Relaxed structures: Ti2C

The amount of P in Ti2C was varied, by putting it in place of one C atom in cells of 24 and 12 atoms. In each cell the atoms and the lattice relaxed.

Ti2C (Fd-3m), relaxed in r2SCAN+D3(BJ)-ATM:
{"group": "Fd-3m", "origin": 2, "cell": {"a": 8.588}, "sites": [["C", "16d", 0, 0, 0.5], ["Ti", "32e", 0.006, 0.006, 0.744]]}

Ti2C (Fd-3m), relaxed in HSEsol:
{"group": "Fd-3m", "origin": 2, "cell": {"a": 8.516}, "sites": [["C", "16d", 0, 0, 0.5], ["Ti", "32e", 0.0064, 0.0064, 0.7436]]}

P substituting for C in Ti2C (Fd-3m), 12.5% P, relaxed in r2SCAN:
{"group": "P2/m", "cell": {"a": 6.191, "b": 6.111, "c": 8.797, "beta": 91.21}, "sites": [["C", "1a", 0, 0, 0], ["C", "1d", 0.5, 0, 0], ["C", "1f", 0, 0.5, 0.5], ["C", "4o", 0.2421, 0.2503, 0.7556], ["P", "1h", 0.5, 0.5, 0.5], ["Ti", "2m", 0.0085, 0, 0.7621], ["Ti", "2m", 0.48, 0, 0.7606], ["Ti", "2n", 0.0053, 0.5, 0.7432], ["Ti", "2n", 0.4754, 0.5, 0.765], ["Ti", "4o", 0.2251, 0.245, 0.5147], ["Ti", "4o", 0.2483, 0.236, 0.9935]]}

P substituting for C in Ti2C (Fd-3m), 12.5% P, relaxed in PBEsol:
{"group": "P2/m", "cell": {"a": 6.144, "b": 6.063, "c": 8.708, "beta": 91.19}, "sites": [["C", "1a", 0, 0, 0], ["C", "1d", 0.5, 0, 0], ["C", "1f", 0, 0.5, 0.5], ["C", "4o", 0.2418, 0.25, 0.7553], ["P", "1h", 0.5, 0.5, 0.5], ["Ti", "2m", 0.0074, 0, 0.7616], ["Ti", "2m", 0.4804, 0, 0.7595], ["Ti", "2n", 0.0049, 0.5, 0.7435], ["Ti", "2n", 0.4756, 0.5, 0.7659], ["Ti", "4o", 0.2252, 0.2442, 0.5139], ["Ti", "4o", 0.2484, 0.2366, 0.9941]]}

P substituting for C in Ti2C (Fd-3m), 12.5% P, relaxed in r2SCAN+D3(BJ)-ATM:
{"group": "P2/m", "cell": {"a": 6.159, "b": 6.085, "c": 8.771, "beta": 91.16}, "sites": [["C", "1a", 0, 0, 0], ["C", "1d", 0.5, 0, 0], ["C", "1f", 0, 0.5, 0.5], ["C", "4o", 0.2421, 0.2502, 0.7555], ["P", "1h", 0.5, 0.5, 0.5], ["Ti", "2m", 0.0074, 0, 0.7619], ["Ti", "2m", 0.4813, 0, 0.7601], ["Ti", "2n", 0.0044, 0.5, 0.7431], ["Ti", "2n", 0.4767, 0.5, 0.765], ["Ti", "4o", 0.2254, 0.2437, 0.5142], ["Ti", "4o", 0.2483, 0.2369, 0.9936]]}

P substituting for C in Ti2C (Fd-3m), 12.5% P, relaxed in HSE06:
{"group": "P2/m", "cell": {"a": 6.165, "b": 6.08, "c": 8.748, "beta": 91.26}, "sites": [["C", "1a", 0, 0, 0], ["C", "1d", 0.5, 0, 0], ["C", "1f", 0, 0.5, 0.5], ["C", "4o", 0.2418, 0.2503, 0.7555], ["P", "1h", 0.5, 0.5, 0.5], ["Ti", "2m", 0.0094, 0, 0.7623], ["Ti", "2m", 0.4788, 0, 0.761], ["Ti", "2n", 0.0054, 0.5, 0.7432], ["Ti", "2n", 0.474, 0.5, 0.7644], ["Ti", "4o", 0.2251, 0.2468, 0.5153], ["Ti", "4o", 0.2481, 0.2353, 0.9931]]}

P substituting for C in Ti2C (Fd-3m), 12.5% P, relaxed in HSEsol:
{"group": "P2/m", "cell": {"a": 6.12, "b": 6.037, "c": 8.692, "beta": 91.25}, "sites": [["C", "1a", 0, 0, 0], ["C", "1d", 0.5, 0, 0], ["C", "1f", 0, 0.5, 0.5], ["C", "4o", 0.2417, 0.2503, 0.7554], ["P", "1h", 0.5, 0.5, 0.5], ["Ti", "2m", 0.0086, 0, 0.7622], ["Ti", "2m", 0.4793, 0, 0.7607], ["Ti", "2n", 0.0047, 0.5, 0.7433], ["Ti", "2n", 0.4747, 0.5, 0.7645], ["Ti", "4o", 0.2252, 0.2462, 0.5152], ["Ti", "4o", 0.2481, 0.2359, 0.9932]]}

P substituting for C in Ti2C (Fd-3m), 25% P, relaxed in r2SCAN:
{"group": "C2/m", "cell": {"a": 10.684, "b": 6.166, "c": 6.356, "beta": 124.02}, "sites": [["C", "2c", 0, 0, 0.5], ["C", "4f", 0.25, 0.25, 0.5], ["P", "2a", 0, 0, 0], ["Ti", "4i", 0.2384, 0.5, 0.7148], ["Ti", "4i", 0.2419, 0, 0.7261], ["Ti", "8j", 0.012, 0.25, 0.2855]]}

P substituting for C in Ti2C (Fd-3m), 25% P, relaxed in PBEsol:
{"group": "C2/m", "cell": {"a": 10.586, "b": 6.113, "c": 6.305, "beta": 124.06}, "sites": [["C", "2b", 0, 0.5, 0], ["C", "4e", 0.25, 0.25, 0], ["P", "2d", 0, 0.5, 0.5], ["Ti", "4i", 0.2378, 0, 0.2151], ["Ti", "4i", 0.2424, 0.5, 0.2271], ["Ti", "8j", 0.0113, 0.2493, 0.7847]]}

P substituting for C in Ti2C (Fd-3m), 25% P, relaxed in r2SCAN+D3(BJ)-ATM:
{"group": "C2/m", "cell": {"a": 10.637, "b": 6.142, "c": 6.322, "beta": 124.13}, "sites": [["C", "2b", 0, 0.5, 0], ["C", "4e", 0.25, 0.25, 0], ["P", "2d", 0, 0.5, 0.5], ["Ti", "4i", 0.2379, 0, 0.2158], ["Ti", "4i", 0.2429, 0.5, 0.2285], ["Ti", "8j", 0.011, 0.249, 0.7841]]}

P substituting for C in Ti2C (Fd-3m), 25% P, relaxed in HSE06:
{"group": "C2/m", "cell": {"a": 10.633, "b": 6.133, "c": 6.329, "beta": 123.94}, "sites": [["C", "2c", 0, 0, 0.5], ["C", "4f", 0.25, 0.25, 0.5], ["P", "2a", 0, 0, 0], ["Ti", "4i", 0.2393, 0.5, 0.7142], ["Ti", "4i", 0.2412, 0, 0.7245], ["Ti", "8j", 0.0129, 0.2485, 0.2865]]}

P substituting for C in Ti2C (Fd-3m), 25% P, relaxed in HSEsol:
{"group": "R-3m", "cell": {"a": 6.092, "c": 15.631}, "sites": [["C", "9e", 0, 0.5, 0], ["P", "3b", 0, 0, 0.5], ["Ti", "6c", 0, 0, 0.2582], ["Ti", "18h", 0.0015, 0.5007, 0.2619]]}
